Relaxed structures: CaAg2Cu9

One point defect at a time was put into CaAg2Cu9: Ag-on-Cu antisite (site 1 of 3); Cu vacancy (site 2 of 3). The perfect cell has 36 atoms. Its lattice was held, and the atoms relaxed.

A neutral Ag-on-Cu antisite (site 1 of 3) in CaAg2Cu9 (C2/m), 36-atom cell, relaxed in r2SCAN:
{"group": "C2/m", "cell": {"a": 8.572, "b": 14.847, "c": 8.426, "beta": 109.82}, "sites": [["Ag", "2c", 0, 0, 0.5], ["Ag", "4i", 0.1414, 0.5, 0.4359], ["Ag", "8j", 0.1474, 0.1685, 0.4359], ["Ca", "2b", 0, 0.5, 0], ["Ca", "4g", 0, 0.1657, 0], ["Cu", "4h", 0, 0.3328, 0.5], ["Cu", "4i", 0.0851, 0, 0.244], ["Cu", "4i", 0.1713, 0, 0.0013], ["Cu", "8j", 0.0867, 0.3328, 0.2553], ["Cu", "8j", 0.1639, 0.3316, 0.9964], ["Cu", "8j", 0.165, 0.4173, 0.7441], ["Cu", "8j", 0.166, 0.2491, 0.7449], ["Cu", "8j", 0.1716, 0.0856, 0.7559]]}

A neutral Ag-on-Cu antisite (site 1 of 3) in CaAg2Cu9 (C2/m), 36-atom cell, relaxed in PBEsol:
{"group": "C2/m", "cell": {"a": 8.512, "b": 14.741, "c": 8.378, "beta": 109.79}, "sites": [["Ag", "2c", 0, 0, 0.5], ["Ag", "4i", 0.1417, 0.5, 0.4357], ["Ag", "8j", 0.1471, 0.1683, 0.4357], ["Ca", "2b", 0, 0.5, 0], ["Ca", "4g", 0, 0.1657, 0], ["Cu", "4h", 0, 0.3328, 0.5], ["Cu", "4i", 0.0854, 0, 0.2448], ["Cu", "4i", 0.1713, 0, 0.0011], ["Cu", "8j", 0.087, 0.3328, 0.2559], ["Cu", "8j", 0.1639, 0.3316, 0.9963], ["Cu", "8j", 0.1648, 0.4173, 0.7435], ["Cu", "8j", 0.1659, 0.2491, 0.7443], ["Cu", "8j", 0.1713, 0.0856, 0.755]]}

A neutral Cu vacancy (site 2 of 3) in CaAg2Cu9 (C2/m), 36-atom cell, relaxed in r2SCAN:
35
Lattice="-2.4745 1.4287 7.9268 0 -8.572 0 7.4236 -4.286 0" pbc="T T T"
Cu 0.001 -5.712 0.006
Ca 2.64 -4.382 0.006
Cu 2.473 -1.43 0.006
Cu 3.725 -10.716 2.024
Cu 6.174 -10.717 2.022
Cu 2.47 -8.56 2.022
Cu 1.245 -6.44 2.024
Cu 3.698 -6.44 2.011
Cu 6.202 -6.438 2.01
Cu 0.004 -4.274 2.024
Cu 4.951 -4.269 2.011
Cu 1.229 -2.152 2.024
Ag 4.949 -8.567 3.459
Ag 2.479 -4.288 3.454
Ag -0.004 -0.002 3.459
Cu 4.951 -5.716 3.94
Cu 0 -5.714 3.964
Cu 2.473 -1.429 3.964
Ag 4.946 -11.425 4.486
Ag 2.469 -7.143 4.486
Ag 0.01 -2.863 4.489
Cu 1.223 -9.275 5.902
Cu 3.721 -9.269 5.902
Cu -0.01 -7.16 5.902
Cu 4.954 -7.155 5.899
Cu -1.254 -4.994 5.902
Cu 1.254 -4.992 5.916
Cu 3.7 -4.994 5.908
Cu 2.475 -2.876 5.916
Cu -1.225 -0.713 5.899
Cu 2.475 -9.855 7.915
Ca 2.475 -6.953 7.925
Cu -0.126 -5.788 7.915
Ca 4.784 -2.953 7.925
Cu -2.345 -1.504 7.918

A neutral Cu vacancy (site 2 of 3) in CaAg2Cu9 (C2/m), 36-atom cell, relaxed in PBEsol:
35
Lattice="-2.4569 1.4185 7.8831 0.0005 -8.5111 0.0002 7.3716 -4.256 0.0004" pbc="T T T"
Cu 0 -5.671 0.009
Ca 2.616 -4.347 0.007
Cu 2.455 -1.42 0.009
Cu 3.701 -10.642 2.02
Cu 6.131 -10.642 2.022
Cu 2.454 -8.499 2.021
Cu 1.239 -6.394 2.02
Cu 3.674 -6.393 1.991
Cu 6.157 -6.391 1.991
Cu 0.004 -4.242 2.02
Cu 4.916 -4.24 1.991
Cu 1.218 -2.138 2.02
Ag 4.915 -8.505 3.436
Ag 2.463 -4.259 3.439
Ag -0.005 -0.003 3.436
Cu 0.006 -5.669 3.946
Cu 4.913 -5.673 3.914
Cu 2.456 -1.426 3.946
Ag 2.454 -7.09 4.462
Ag 0.009 -2.842 4.463
Ag 4.911 -2.835 4.462
Cu 1.214 -9.209 5.865
Cu 3.698 -9.203 5.864
Cu -0.009 -7.111 5.864
Cu 4.92 -7.105 5.858
Cu -1.246 -4.958 5.865
Cu 1.247 -4.956 5.891
Cu 3.675 -4.958 5.879
Cu 2.459 -2.857 5.891
Cu -1.215 -0.708 5.858
Cu 2.459 -9.784 7.872
Ca 2.458 -6.91 7.881
Cu -0.125 -5.748 7.872
Ca 4.756 -2.929 7.881
Cu -2.328 -1.493 7.872
